Relaxed structures: TaW4Mo5

Films of TaW4Mo5 were cut with (110) or (101) faces. Each has the bulk's composition, and bare surfaces. Indices refer to the conventional cell of the ordered crystal (P4/mmm). On the cubic axes of the simpler crystal in which Ta and W aren't told apart, (110) is of the type {110} and (101) is of the type {510}. The in-plane lattice was held at the bulk's, and all atoms relaxed.

The (110) surface of TaW4Mo5 (P4/mmm), 8.9 Å film, relaxed in r2SCAN:
40
Lattice="15.8516 0 0 0 4.4861 0 0 0 19.6907" pbc="T T F"
Mo 1.673 0 6.513
Mo 4.803 0 6.542
Mo 7.926 0 6.541
Mo 11.049 0 6.542
Mo 14.179 0 6.513
Ta 0 2.243 6.506
W 3.204 2.243 6.617
W 6.358 2.243 6.61
W 9.493 2.243 6.61
W 12.647 2.243 6.617
Ta 0 0 8.69
W 3.179 0 8.711
W 6.345 0 8.717
W 9.507 0 8.717
W 12.672 0 8.711
Mo 1.627 2.243 8.719
Mo 4.776 2.243 8.731
Mo 7.926 2.243 8.731
Mo 11.076 2.243 8.731
Mo 14.224 2.243 8.719
Mo 1.627 0 10.971
Mo 4.776 0 10.959
Mo 7.926 0 10.96
Mo 11.076 0 10.959
Mo 14.224 0 10.971
Ta 0 2.243 11
W 3.179 2.243 10.98
W 6.345 2.243 10.974
W 9.507 2.243 10.974
W 12.672 2.243 10.98
W 3.204 0 13.074
W 6.358 0 13.08
W 9.493 0 13.08
W 12.647 0 13.074
Mo 4.803 2.243 13.149
Mo 11.049 2.243 13.149
Ta 0 0 13.185
Mo 1.673 2.243 13.178
Mo 7.926 2.243 13.15
Mo 14.179 2.243 13.178

The (110) surface of TaW4Mo5 (P4/mmm), 8.9 Å film, relaxed in PBEsol:
40
Lattice="15.751 0 0 0 4.4604 0 0 0 19.6907" pbc="T T F"
Mo 1.659 0 6.538
Mo 14.092 0 6.538
Ta 0 2.23 6.519
Mo 4.771 0 6.568
Mo 7.875 0 6.567
Mo 10.98 0 6.568
W 3.184 2.23 6.63
W 6.318 2.23 6.621
W 9.433 2.23 6.621
W 12.567 2.23 6.63
Ta 0 0 8.699
W 3.158 0 8.721
W 6.304 0 8.727
W 9.447 0 8.727
W 12.593 0 8.721
Mo 1.611 2.23 8.727
Mo 4.744 2.23 8.74
Mo 7.875 2.23 8.74
Mo 11.007 2.23 8.74
Mo 14.14 2.23 8.727
Mo 1.611 0 10.964
Mo 4.744 0 10.95
Mo 7.875 0 10.951
Mo 11.007 0 10.95
Mo 14.14 0 10.964
Ta 0 2.23 10.992
W 3.158 2.23 10.97
W 6.304 2.23 10.964
W 9.447 2.23 10.964
W 12.593 2.23 10.97
W 3.184 0 13.06
W 6.318 0 13.07
W 9.433 0 13.07
W 12.567 0 13.06
Mo 4.771 2.23 13.123
Mo 7.875 2.23 13.123
Mo 10.98 2.23 13.123
Ta 0 0 13.171
Mo 1.659 2.23 13.153
Mo 14.092 2.23 13.153
